ErTiC4 (Pmmm)

ErTiC4 was built from ErHfC4 (Pmmm; itself made from ErB2 by substitution) by replacing Hf by Ti.

The geometry is from PBEsol (VASP, 520 eV cutoff) under symmetry constraints. Single-point runs followed with r2SCAN (VASP). Values from the machine-learned potential PET-OMat-S follow a separate relaxation.

Computing times, on virtual CPUs of a shared server
Method | k-points | One run
PBEsol (VASP) | 15×11×7 | 5.1 min on 16 CPUs
r2SCAN (VASP) | 15×11×7 | 34 min on 4 CPUs
PET-OMat-S | n/a | under 1 s on 1 CPU
One run is the wall time to compute the 6-atom cell from scratch, at fixed geometry with those k-points, plus any analysis of its bands, orbitals and charges, which differs between methods.

The density of states is a broadened average over interpolated bands, and can be 20% or more from the value at the Fermi level itself. The formation energy's elemental references include diamond-cubic C. PBEsol: Without U the 4f levels lie too near the Fermi level. r2SCAN: Without U the 4f levels lie too near the Fermi level. The spins were started parallel, and another order may lie lower.

Formation energy (eV/atom): PBEsol gives −0.013, PET-OMat-S gives 0.121
Spin moment per atom (μB): PBEsol gives 0.40, r2SCAN gives 0.45
Volume per atom (Å³): PBEsol gives 9.24, PET-OMat-S gives 9.44
Bulk modulus (GPa): PET-OMat-S gives 183
Density of states at E_F (states/eV per atom): PBEsol gives 0.89, r2SCAN gives 0.50

It has no band gap in PBEsol, and the states at the Fermi level are mainly Er f.

At 0 K, PET-OMat-S finds it unstable, with imaginary vibration in a supercell of 48 atoms (down to 30i cm⁻¹).

The crystal is orthorhombic (Pmmm). Its primitive cell in POSCAR format:
ErTiC4
1.0
0 -2.6433 0
0 0 3.434
-6.1053 0 0
C Er Ti
4 1 1
Direct
0 0.5 0.625
0.5 0.5 0.7488
0.5 0.5 0.2512
0 0.5 0.375
0 0 0
0.5 0 0.5